Relaxed structures: LaAlO3

In LaAlO3, every La atom was replaced by Sc or Lu. Each began in the structure of LaAlO3, and the atoms and the lattice relaxed within its symmetry.

ScAlO3 (R-3c), unstable to distortion according to a learned potential, relaxed in LDA (VASP):
{"group": "R-3c", "cell": {"a": 5.085, "c": 12.278}, "sites": [["Al", "6b", 0, 0, 0], ["O", "18e", 0, 0.3964, 0.25], ["Sc", "6a", 0, 0, 0.25]]}

ScAlO3 (R-3c), unstable to distortion according to a learned potential, relaxed in r2SCAN+D3(BJ)-ATM (our DFT code):
{"group": "R-3c", "cell": {"a": 5.109, "c": 12.413}, "sites": [["Al", "6b", 0, 0, 0], ["O", "18e", 0, 0.3968, 0.25], ["Sc", "6a", 0, 0, 0.25]]}

LuAlO3 (R-3c), held on the lattice of LaAlO3, relaxed in r2SCAN (our DFT code):
{"group": "R-3c", "cell": {"a": 5.368, "c": 13.11}, "sites": [["Al", "6b", 0, 0, 0], ["Lu", "6a", 0, 0, 0.25], ["O", "18e", 0, 0.4113, 0.25]]}

LuAlO3 (R-3c), held on the lattice of LaAlO3, relaxed in PBEsol (our DFT code):
{"group": "R-3c", "cell": {"a": 5.353, "c": 13.048}, "sites": [["Al", "6b", 0, 0, 0], ["Lu", "6a", 0, 0, 0.25], ["O", "18e", 0, 0.4105, 0.25]]}
